Crystal record: Ir3In2Al (P4/mmm)

This crystal was modelled from Ir3Ga2Al (P4/mmm) by replacing Ga by In.

How was it computed?
Structure relaxed by r2SCAN in our DFT code. Relaxed separately: the hybrid HSE06 (our DFT code), PBEsol (our DFT code) and the machine-learned potential PET-OMAD-S.

Computing times, on virtual CPUs of a shared Intel Xeon server
Method | k-points | One run
r2SCAN (our DFT code) | 13×13×4 | 1.8 min on 1 CPU
PBEsol (our DFT code) | 13×13×4 | 1.9 min on 1 CPU
r2SCAN-L (VASP) | 13×13×4 | not given
r2SCAN+SOC (our DFT code) | 13×13×4 | 2.8 min on 2 CPUs
HSE06 (our DFT code) | 11×11×3 | 1.8 min on 4 CPUs
PET-OMAD-S | n/a | under 1 s on 1 CPU
One run is the wall time to compute the 6-atom cell from scratch, at fixed geometry with those k-points, plus any analysis of its bands, orbitals and charges, which differs between methods.

HSE06 tends to make a metal's bands too wide and its moments too large, so a GGA is often nearer to measurement. The density of states is a broadened average over interpolated bands, and can be 20% or more from the value at the Fermi level itself.

Where are the atoms?
The crystal is tetragonal (P4/mmm). Its primitive cell in POSCAR format:
Ir3In2Al
1.0
3.0176 0 0
0 3.0176 0
0 0 10.3123
Al In Ir
1 2 3
Direct
0.5 0.5 0.5
0.5 0.5 0.1754
0.5 0.5 0.8246
0 0 0
0 0 0.3562
0 0 0.6438

What does the calculation predict?
Property | Method and value
Formation energy (eV/atom) | r2SCAN gives −0.432, HSE06 gives −0.523, PBEsol gives −0.337, PET-OMAD-S gives −0.332
Volume per atom (Å³) | r2SCAN gives 15.65, HSE06 gives 15.54, PBEsol gives 15.49, PET-OMAD-S gives 15.53
Bulk modulus (GPa) | PBEsol gives 213, PET-OMAD-S gives 198
Density of states at E_F (states/eV per atom) | r2SCAN gives 0.31, HSE06 gives 0.25, PBEsol gives 0.33
Shear modulus (GPa) | PBEsol gives 86, PET-OMAD-S gives 78
Debye temperature from elasticity (K) | PBEsol gives 321, PET-OMAD-S gives 306
Highest phonon at Γ (cm⁻¹) | r2SCAN gives 364, HSE06 gives 365, PBEsol gives 364, PET-OMAD-S gives 352

It has no band gap in r2SCAN, and the states at the Fermi level are mainly Ir d. It has none in HSE06 either.

What is known of its stability?
At 0 K, r2SCAN finds no imaginary vibration at the zone centre.